Relaxed structures: TaSSe

The amount of As in TaSSe was varied, by putting it in place of one Se atom (site 4 of 4) in cells of 48 and 12 atoms. In each cell the atoms and the lattice relaxed.

As substituting for Se (site 4 of 4) in TaSSe (P3m1), 6.25% As, relaxed in PBE+D3(BJ) (GPAW):
{"group": "P3m1", "cell": {"a": 6.721, "c": 24.611}, "sites": [["As", "1a", 0, 0, 0.1948], ["S", "1a", 0, 0, 0.057], ["S", "1b", "1/3", "2/3", 0.3102], ["S", "1b", "1/3", "2/3", 0.4346], ["S", "1b", "1/3", "2/3", 0.9457], ["S", "3d", 0.3313, 0.1657, 0.3094], ["S", "3d", 0.3329, 0.1665, 0.4357], ["S", "3d", 0.3332, 0.1666, 0.9456], ["S", "3d", 0.5015, 0.0029, 0.0594], ["Se", "1a", 0, 0, 0.5534], ["Se", "1a", 0, 0, 0.692], ["Se", "1b", "1/3", "2/3", 0.8138], ["Se", "3d", 0, 0.5, 0.6919], ["Se", "3d", 0.0011, 0.5005, 0.1905], ["Se", "3d", 0.3335, 0.1667, 0.8138], ["Se", "3d", 0.5, 0.0001, 0.5534], ["Ta", "1a", 0, 0, 0.3731], ["Ta", "1a", 0, 0, 0.8841], ["Ta", "1b", "1/3", "2/3", 0.12], ["Ta", "1b", "1/3", "2/3", 0.6225], ["Ta", "3d", 0.0002, 0.5001, 0.8842], ["Ta", "3d", 0.324, 0.162, 0.1206], ["Ta", "3d", 0.333, 0.1665, 0.6226], ["Ta", "3d", 0.5021, 0.0042, 0.3723]]}

As substituting for Se (site 4 of 4) in TaSSe (P3m1), 25% As, relaxed in PBE+D3(BJ) (GPAW):
12
Lattice="3.3207 0 0 -1.6604 -2.8758 0 0 0 -24.9615" pbc="T T T"
S 0 -1.917 -23.53
Ta 1.66 -0.959 -21.998
Se 0 -1.917 -20.259
Se 1.66 -0.959 -17.281
Ta 0 -1.917 -15.558
Se 1.66 -0.959 -13.841
S 0 -1.917 -10.934
Ta 1.66 -0.959 -9.373
S 0 -1.917 -7.81
As 1.66 -0.959 -4.908
Ta 0 -1.917 -2.896
S 1.66 -0.959 -1.38
